Crystal record: ScV3ZnO8 (Cc)

The starting structure is that of ScMo3ZnO8 (P63mc), with Mo replaced by V.

Method
VASP relaxed the atoms and the lattice in PBE+U, with PBE PAW potentials (O, Sc_sv, V_pv, Zn), a 520 eV cutoff, Gaussian smearing of 0.05 eV, U = 3.25 eV on V d and 5×5×3 k-points along the computed cell's own vectors. r2SCAN was run once at that geometry, with no U, from the same starting spins. The spins are collinear and spin–orbit coupling is left out, so no moment has an orbital part. An atom's moment is the part within a sphere round it, so the atoms' moments needn't add up to the cell's. In a test, such moments on V to Ni lay typically 0.2 to 0.4 μB from measured ordered moments. In a test, a search of spin orders like the one below ended with antiparallel spins for three in four known antiferromagnets, and with parallel ones for seven in eight ferromagnets.

Computing times, on virtual CPUs of a shared server
Method | k-points | Work | Runs | Total CPU time
PBE+U (VASP) | 5×5×3 | 1 cell of 26 atoms, relaxed | 16 | 36 h
r2SCAN (VASP) | 5×5×3 | 1 cell of 26 atoms, fixed geometry | 1 | 4.7 h
A total includes any relaxation, mostly from another method's geometry, and further runs for band edges, spin states, other properties or references, whose cells and meshes can differ.

A machine-learned potential finds that the relaxed structure, once disturbed, distorts and gains about 16 meV per atom or more. The PBE+U formation energy is against the pure elements, each relaxed by the same method but with no U on V. It includes the fitted corrections of Wang et al. (2021) that the Materials Project uses: −0.687 eV for each O and −1.700 eV for each V. In a test on known compounds, such values lay typically 0.05 eV per atom from measured enthalpies, and over 0.18 in one case of ten. It doesn't show whether the crystal is stable against other compounds.

Results
Property | Method and value
Net spin moment of the 26-atom cell | PBE+U gives 0.00 μB, r2SCAN gives 0.01 μB
Formation energy | PBE+U gives −2.685 eV/atom
Volume | PBE+U gives 11.46 Å³ per atom

In PBE+U the state given has antiparallel spins that cancel, and a gap at the computed k-points. Its spins started with sizes of 3 μB on V. The crystal was first relaxed from a start with parallel spins, and two other patterns of signs were then tried at that geometry. The lower lay 47 meV per atom of V below the first state, so it was relaxed in its turn and is the one given. The first had parallel spins, with a net moment of 8.00 μB for this cell. An order that wasn't tried may lie lower. The relaxation kept the symmetry of the atoms and their starting spins. Any distortions of under 0.02 Å were then averaged out. The crystal started in the space group P63mc and ended in Cc. That change may belong to this one state at 0 K, and need not be seen in a sample.

Structure
The crystal is monoclinic (Cc). Its 26-atom cell in extended XYZ format, in Å:
26
Lattice="5.9606 0 -0.0365 -2.9803 5.1816 0.0183 -0.0597 0 9.647" pbc="T T T"
O 0.049 1.678 6.239
O 4.539 0.94 1.373
O 1.482 0.871 1.434
O 1.529 4.242 6.215
O -1.528 4.311 6.276
O 3.059 3.503 1.397
O -0.059 4.995 3.579
O 1.581 2.51 8.402
O 4.231 2.53 8.36
O -1.37 2.671 3.597
O -2.963 5.143 8.261
O 0.047 0.039 3.419
O 2.909 1.728 6.139
O -0.041 3.453 1.334
O 2.892 0.186 8.385
O 1.28 2.652 3.555
Sc -0.066 3.437 5.077
Sc 2.944 1.744 0.235
V -1.567 4.34 2.376
V 2.918 3.51 7.175
V 1.488 4.343 2.401
V 1.383 0.841 7.181
V 4.438 0.839 7.207
V -0.032 1.672 2.37
Zn -0.073 3.458 8.968
Zn 2.937 1.723 4.126

Spin moments in μB, in the same order of atoms:
PBE+U: 0.03 0.04 0.00 −0.04 0.00 −0.03 −0.01 0.00 −0.02 0.00 0.01 −0.01 0.00 0.00 0.01 0.02 0.00 0.00 0.96 1.01 −1.84 −0.96 1.84 −1.01 0.00 0.00
r2SCAN: 0.04 0.06 0.00 −0.06 0.00 −0.04 −0.01 0.00 −0.02 0.00 0.01 −0.01 0.01 −0.01 0.01 0.02 0.01 −0.01 0.89 1.05 −1.70 −0.89 1.70 −1.05 0.00 0.00